Relaxed structures: Ge2C

Films of Ge2C with (100) faces were cut to different thicknesses. Each has the bulk's composition, and bare surfaces. The in-plane lattice was held at the bulk's, and all atoms relaxed.

Ge2C (I-4m2), relaxed in PBEsol (GPAW):
{"group": "I-4m2", "cell": {"a": 3.481, "c": 14.954}, "sites": [["C", "4f", 0, 0.5, 0.5715], ["Ge", "2b", 0, 0, 0.5], ["Ge", "2c", 0, 0.5, 0.25], ["Ge", "4e", 0, 0, 0.145]]}

The (100) surface of Ge2C (I-4m2), 3.5 Å film, relaxed in r2SCAN (VASP):
12
Lattice="3.4814 0 0 0 14.9373 0 0 0 14.7407" pbc="T T F"
Ge 1.741 10.271 5.726
C 0 9.301 6.312
Ge 0 2.82 6.365
Ge 1.741 4.687 6.72
Ge 0 7.453 6.696
C 1.741 6.545 6.758
Ge 0 12.155 8.021
C 0 14.014 7.982
Ge 1.741 14.922 8.044
C 1.741 1.832 8.429
Ge 1.741 10.289 8.375
Ge 0 2.803 9.015

The (100) surface of Ge2C (I-4m2), 3.5 Å film, relaxed in PBEsol (GPAW):
12
Lattice="3.4806 0 0 0 14.9532 0 0 0 14.7407" pbc="T T F"
Ge 1.74 10.207 5.779
Ge 0 2.845 6.331
C 0 9.345 6.656
Ge 1.74 4.681 6.907
C 1.74 6.564 7.129
Ge 0 7.479 7.09
C 0 14.041 7.612
Ge 1.74 0.003 7.651
Ge 0 12.157 7.833
C 1.74 1.868 8.085
Ge 1.74 10.322 8.41
Ge 0 2.73 8.962

The (100) surface of Ge2C (I-4m2), 5.2 Å film, relaxed in r2SCAN (VASP):
18
Lattice="3.4814 0 0 0 14.9373 0 0 0 16.4813" pbc="T T F"
Ge 0 3.446 5.851
Ge 1.741 9.492 6.333
C 0 14.139 6.612
Ge 1.741 0.107 6.7
Ge 1.741 4.984 6.731
C 0 8.616 6.787
C 1.741 1.4 8.241
Ge 0 2.514 8.241
C 1.741 6.208 8.241
Ge 0 7.347 8.241
Ge 1.741 11.138 8.241
Ge 0 13.056 8.241
Ge 1.741 4.984 9.75
C 0 8.616 9.694
Ge 1.741 0.107 9.782
C 0 14.139 9.87
Ge 1.741 9.492 10.148
Ge 0 3.446 10.631

The (100) surface of Ge2C (I-4m2), 5.2 Å film, relaxed in PBEsol (GPAW):
18
Lattice="3.4806 0 0 0 14.9532 0 0 0 16.4813" pbc="T T F"
Ge 0 3.388 5.832
Ge 1.74 9.5 6.335
C 0 14.187 6.6
Ge 1.74 0.149 6.696
Ge 1.74 4.959 6.728
C 0 8.619 6.786
C 1.74 1.431 8.241
Ge 0 2.541 8.241
C 1.74 6.199 8.241
Ge 0 7.335 8.241
Ge 1.74 11.154 8.241
Ge 0 13.102 8.241
C 0 8.619 9.696
Ge 1.74 0.149 9.785
Ge 1.74 4.959 9.753
C 0 14.187 9.881
Ge 1.74 9.5 10.146
Ge 0 3.388 10.649

The (100) surface of Ge2C (I-4m2), 7.0 Å film, relaxed in r2SCAN (VASP):
24
Lattice="3.4814 0 0 0 14.9373 0 0 0 18.222" pbc="T T F"
Ge 0 3.555 6.195
Ge 1.741 9.175 6.402
C 0 14.364 6.413
Ge 1.741 0.247 6.744
C 0 8.359 6.716
Ge 1.741 4.867 7.255
Ge 1.741 11.278 7.618
Ge 0 12.954 7.727
C 1.741 1.313 8.413
Ge 0 7.355 8.362
Ge 0 2.414 8.497
C 1.741 6.274 8.587
C 0 13.743 9.635
Ge 1.741 9.882 9.725
C 0 8.782 9.809
Ge 1.741 14.824 9.86
Ge 1.741 5.485 10.495
Ge 0 3.809 10.604
Ge 0 12.335 10.967
C 1.741 0.89 11.506
Ge 0 7.716 11.478
Ge 0 1.707 11.82
C 1.741 6.895 11.808
Ge 1.741 11.024 12.027

The (100) surface of Ge2C (I-4m2), 7.0 Å film, relaxed in PBEsol (GPAW):
24
Lattice="3.4806 0 0 0 14.9532 0 0 0 18.222" pbc="T T F"
Ge 0 3.222 6.31
Ge 1.74 9.216 6.361
C 0 14.575 6.483
C 0 8.353 6.569
Ge 1.74 0.495 6.797
Ge 1.74 4.67 7.314
Ge 1.74 11.402 7.477
Ge 0 13.102 7.721
Ge 0 7.308 8.226
C 1.74 6.228 8.5
C 1.74 1.294 8.627
Ge 0 2.378 8.755
Ge 1.74 9.855 9.467
C 0 8.771 9.595
C 0 13.704 9.722
Ge 1.74 14.784 9.996
Ge 1.74 5.625 10.501
Ge 0 3.925 10.745
Ge 0 12.147 10.908
Ge 0 7.972 11.425
C 1.74 0.876 11.653
C 1.74 7.099 11.739
Ge 0 1.739 11.861
Ge 1.74 10.698 11.912
